Relaxed structures: NaPt2Se3

In NaPt2Se3, one Se atom in 12 (site 2 of 2) was replaced by As, Br or Sb. All runs used one cell of 24 atoms, in which the atoms and the lattice relaxed.

As substituting for Se (site 2 of 2) in NaPt2Se3 (P63mc), 1 in 12, spin-polarized, relaxed in PBEsol (VASP):
24
Lattice="7.4087 0 0 -3.7043 6.4924 -0.0446 0 -0.0816 11.2177" pbc="T T T"
Pt 3.704 4.36 0.048
Pt 1.848 1.096 0.063
Pt 5.561 1.096 0.063
Se 1.881 3.248 1.234
Se 5.528 3.248 1.234
Se 3.704 0.045 1.26
Na 0 0.024 2.154
Na 0 4.234 3.454
Se 1.81 0.979 4.423
Se 5.598 0.979 4.423
As 3.704 4.318 4.559
Pt 0 2.089 5.636
Pt 3.704 2.105 5.607
Pt -1.8 5.356 5.584
Pt 1.8 5.356 5.584
Se -1.81 3.233 6.809
Se 1.81 3.233 6.809
Se 0 6.401 6.944
Na 3.704 6.419 7.651
Na 3.704 2.119 9.11
Se 0 2.019 10.028
Se -1.927 5.391 10.014
Se 1.927 5.391 10.014
Pt 0 4.266 11.183

Br substituting for Se (site 2 of 2) in NaPt2Se3 (P63mc), 1 in 12, spin-polarized, relaxed in PBEsol (VASP):
24
Lattice="7.3969 0 0 -3.6984 6.5054 -0.0156 0 -0.026 11.2768" pbc="T T T"
Pt 1.847 1.14 0.048
Pt 5.55 1.14 0.048
Pt 3.698 4.418 0.052
Se 3.698 0.07 1.248
Se -1.869 3.291 1.221
Se 1.869 3.291 1.221
Na 0 0.16 2.155
Na 0 4.25 3.517
Br 3.698 4.526 4.25
Se 1.827 0.969 4.521
Se 5.57 0.969 4.521
Pt 0 2.075 5.723
Pt -1.826 5.348 5.687
Pt 1.826 5.348 5.687
Pt 3.698 1.996 5.78
Se 1.834 3.198 6.909
Se 5.563 3.198 6.909
Se 0 6.161 6.989
Na 3.698 6.479 7.775
Na 3.698 2.247 9.165
Se 0 2.12 10.071
Se -1.92 5.509 10.082
Se 1.92 5.509 10.082
Pt 0 4.369 11.234

Sb substituting for Se (site 2 of 2) in NaPt2Se3 (P63mc), 1 in 12, spin-polarized, relaxed in PBEsol (VASP):
24
Lattice="7.4183 0 0 -3.7091 6.5607 -0.1458 0 -0.268 11.1974" pbc="T T T"
Pt 1.858 1.189 0.028
Pt 5.561 1.189 0.028
Pt 3.709 4.496 -0.02
Se 3.709 0.143 1.239
Se -1.891 3.365 1.158
Se 1.891 3.365 1.158
Na 0 0.21 2.099
Na 0 4.167 3.387
Sb 3.709 4.148 4.288
Se 1.833 0.759 4.453
Se 5.585 0.759 4.453
Pt -1.731 5.23 5.529
Pt 1.731 5.23 5.529
Pt 0 1.906 5.601
Pt 3.709 1.91 5.608
Se -1.802 3.103 6.739
Se 1.802 3.103 6.739
Se 0 6.306 6.967
Na 3.709 6.322 7.514
Na 3.709 2.063 9.045
Se -1.932 5.331 9.918
Se 1.932 5.331 9.918
Se 0 1.926 9.974
Pt 0 4.206 11.093
